Relaxed structures: YReNi4

In YReNi4, every Ni atom was replaced by Fe or Co. Each began in the structure of YReNi4, and the atoms and the lattice relaxed within its symmetry.

YReNi4 (F-43m), spin-polarized, relaxed in BEEF-vdW (VASP):
{"group": "F-43m", "cell": {"a": 6.951}, "sites": [["Ni", "16e", 0.1244, 0.1244, 0.6244], ["Re", "4c", 0.25, 0.25, 0.25], ["Y", "4a", 0, 0, 0]]}

YReFe4 (F-43m), spin-polarized, relaxed in PBEsol (VASP):
{"group": "F-43m", "cell": {"a": 6.848}, "sites": [["Fe", "16e", 0.1232, 0.1232, 0.6232], ["Re", "4c", 0.25, 0.25, 0.25], ["Y", "4a", 0, 0, 0]]}

YReFe4 (F-43m), spin-polarized, relaxed in BEEF-vdW (VASP):
{"group": "F-43m", "cell": {"a": 7.006}, "sites": [["Fe", "16e", 0.1236, 0.1236, 0.6236], ["Re", "4c", 0.25, 0.25, 0.25], ["Y", "4a", 0, 0, 0]]}

YReCo4 (F-43m), spin-polarized, relaxed in PBEsol (VASP):
{"group": "F-43m", "cell": {"a": 6.792}, "sites": [["Co", "16e", 0.1239, 0.1239, 0.6239], ["Re", "4c", 0.25, 0.25, 0.25], ["Y", "4a", 0, 0, 0]]}

YReCo4 (F-43m), spin-polarized, relaxed in BEEF-vdW (VASP):
{"group": "F-43m", "cell": {"a": 6.958}, "sites": [["Co", "16e", 0.1242, 0.1242, 0.6242], ["Re", "4c", 0.25, 0.25, 0.25], ["Y", "4a", 0, 0, 0]]}
